Computed properties of Mo3RuGe4 (R3)

Mo3RuGe4 was derived from RuGe (P213) by replacing 75% of the Ru by Mo in an ordered pattern.

r2SCAN: meta-GGA DFT (VASP), gave the structure
PBEsol: plane-wave DFT (GPAW), relaxed for itself
PET-OMAD-S: machine-learned potential, relaxed for itself

Computing times, on virtual CPUs of a shared Intel Xeon server
Method | k-points | One run
r2SCAN (VASP) | 8×8×8 | not given
r2SCAN (GPAW) | 8×8×8 | 2.7 min on 8 CPUs
PBEsol (GPAW) | 8×8×8 | 4.1 min on 2 CPUs
LAK (VASP) | 8×8×8 | not given
HSE06 (VASP) | 4×4×4 | not given
PET-OMAD-S | n/a | under 1 s on 1 CPU
One run is the wall time to compute the 8-atom cell from scratch, at fixed geometry with those k-points, plus any analysis of its bands, orbitals and charges, which differs between methods.

The density of states is a broadened average over interpolated bands, and can be 20% or more from the value at the Fermi level itself.

The crystal is trigonal (R3). Its primitive cell in extended XYZ format, in Å:
8
Lattice="4.9431 -0.0082 -0.0082 -0.0082 4.9431 -0.0082 -0.0082 -0.0082 4.9431" pbc="T T T"
Ge 3.198 3.198 3.198
Ge 4.171 1.706 0.779
Ge 0.779 4.171 1.706
Ge 1.706 0.779 4.171
Ru 1.796 1.796 1.796
Mo 0.63 3.156 4.271
Mo 4.271 0.63 3.156
Mo 3.156 4.271 0.63

At 0 K, PET-OMAD-S finds no imaginary vibration in a supercell of 64 atoms. Its r2SCAN energy of mixing from RuGe and MoGe in the P213 structure is +26 meV/atom.

Method | Formation energy (eV/atom) | Volume per atom (Å³) | Bulk modulus (GPa) | Density of states within 0.4 eV of E_F (states/eV per atom)
r2SCAN | −0.102 | 15.10 | n/a | 0.71
PBEsol | −0.211 | 14.83 | n/a | 0.74
PET-OMAD-S | −0.224 | 14.83 | 192 | n/a

It has no band gap in r2SCAN, and the states at the Fermi level are mainly Mo d and Ru d.